Relaxed structures: Ca3Co2O6

In Ca3Co2O6, one Co atom in 8 (site 1 of 2) was replaced by Mg or Pt. All runs used one cell of 44 atoms, in which the atoms and the lattice relaxed.

Ca3Co2O6 (R-3c), spin-polarized, relaxed in r2SCAN:
{"group": "R-3c", "cell": {"a": 9.029, "c": 10.396}, "sites": [["Ca", "18e", 0, 0.3684, 0.25], ["Co", "6a", 0, 0, 0.25], ["Co", "6b", 0, 0, 0], ["O", "36f", 0.0209, 0.1741, 0.3856]]}

Mg substituting for Co (site 1 of 2) in Ca3Co2O6 (R-3c), 1 in 8, spin-polarized, relaxed in r2SCAN:
{"group": "R32", "cell": {"a": 9.048, "c": 20.718}, "sites": [["Ca", "9d", 0, 0.6343, 0], ["Ca", "9e", 0, 0.6311, 0.5], ["Ca", "18f", 0.0026, 0.3706, 0.7501], ["Co", "3b", 0, 0, 0.5], ["Co", "6c", 0, 0, 0.1258], ["Co", "6c", 0, 0, 0.2502], ["Co", "6c", 0, 0, 0.3754], ["Mg", "3a", 0, 0, 0], ["O", "18f", 0.021, 0.1739, 0.6817], ["O", "18f", 0.0215, 0.1741, 0.1834], ["O", "18f", 0.0221, 0.8485, 0.4324], ["O", "18f", 0.0232, 0.8452, 0.9295]]}

Mg substituting for Co (site 1 of 2) in Ca3Co2O6 (R-3c), 1 in 8, spin-polarized, relaxed in PBEsol:
{"group": "R32", "cell": {"a": 8.992, "c": 20.64}, "sites": [["Ca", "9d", 0, 0.6338, 0], ["Ca", "9e", 0, 0.6317, 0.5], ["Ca", "18f", 0.0021, 0.3698, 0.7503], ["Co", "3b", 0, 0, 0.5], ["Co", "6c", 0, 0, 0.1268], ["Co", "6c", 0, 0, 0.25], ["Co", "6c", 0, 0, 0.3753], ["Mg", "3a", 0, 0, 0], ["O", "18f", 0.0238, 0.8455, 0.9291], ["O", "18f", 0.0238, 0.1767, 0.1824], ["O", "18f", 0.024, 0.1763, 0.6807], ["O", "18f", 0.0247, 0.8489, 0.4313]]}

Mg substituting for Co (site 1 of 2) in Ca3Co2O6 (R-3c), 1 in 8, spin-polarized, relaxed in r2SCAN+rVV10:
{"group": "R32", "cell": {"a": 9.014, "c": 20.661}, "sites": [["Ca", "9d", 0, 0.6337, 0], ["Ca", "9e", 0, 0.6307, 0.5], ["Ca", "18f", 0.0023, 0.371, 0.7501], ["Co", "3b", 0, 0, 0.5], ["Co", "6c", 0, 0, 0.1257], ["Co", "6c", 0, 0, 0.2501], ["Co", "6c", 0, 0, 0.3753], ["Mg", "3a", 0, 0, 0], ["O", "18f", 0.0211, 0.1744, 0.6818], ["O", "18f", 0.0219, 0.1747, 0.1833], ["O", "18f", 0.0224, 0.8483, 0.4324], ["O", "18f", 0.0235, 0.8451, 0.9296]]}

Pt substituting for Co (site 1 of 2) in Ca3Co2O6 (R-3c), 1 in 8, spin-polarized, relaxed in r2SCAN:
{"group": "R32", "cell": {"a": 9.02, "c": 21.09}, "sites": [["Ca", "9d", 0, 0.6315, 0], ["Ca", "9e", 0, 0.6312, 0.5], ["Ca", "18f", 0.0088, 0.3698, 0.7496], ["Co", "3a", 0, 0, 0], ["Co", "6c", 0, 0, 0.125], ["Co", "6c", 0, 0, 0.2486], ["Co", "6c", 0, 0, 0.3721], ["O", "18f", 0.0148, 0.8407, 0.9312], ["O", "18f", 0.0188, 0.1738, 0.1812], ["O", "18f", 0.0276, 0.1777, 0.6823], ["O", "18f", 0.0401, 0.8614, 0.4305], ["Pt", "3b", 0, 0, 0.5]]}

Pt substituting for Co (site 1 of 2) in Ca3Co2O6 (R-3c), 1 in 8, spin-polarized, relaxed in PBEsol:
{"group": "R32", "cell": {"a": 8.953, "c": 21.009}, "sites": [["Ca", "9d", 0, 0.631, 0], ["Ca", "9e", 0, 0.6321, 0.5], ["Ca", "18f", 0.0075, 0.3694, 0.2493], ["Co", "3b", 0, 0, 0.5], ["Co", "6c", 0, 0, 0.1287], ["Co", "6c", 0, 0, 0.2525], ["Co", "6c", 0, 0, 0.3751], ["O", "18f", 0.0172, 0.8414, 0.4302], ["O", "18f", 0.022, 0.1768, 0.6799], ["O", "18f", 0.0281, 0.1789, 0.1822], ["O", "18f", 0.0372, 0.8594, 0.9294], ["Pt", "3a", 0, 0, 0]]}

Pt substituting for Co (site 1 of 2) in Ca3Co2O6 (R-3c), 1 in 8, spin-polarized, relaxed in r2SCAN+rVV10:
{"group": "R32", "cell": {"a": 8.98, "c": 21.042}, "sites": [["Ca", "9d", 0, 0.6306, 0], ["Ca", "9e", 0, 0.6312, 0.5], ["Ca", "18f", 0.008, 0.3702, 0.2496], ["Co", "3b", 0, 0, 0.5], ["Co", "6c", 0, 0, 0.128], ["Co", "6c", 0, 0, 0.2514], ["Co", "6c", 0, 0, 0.375], ["O", "18f", 0.0158, 0.8409, 0.4312], ["O", "18f", 0.0198, 0.1747, 0.6812], ["O", "18f", 0.027, 0.1779, 0.1824], ["O", "18f", 0.0385, 0.8598, 0.9303], ["Pt", "3a", 0, 0, 0]]}
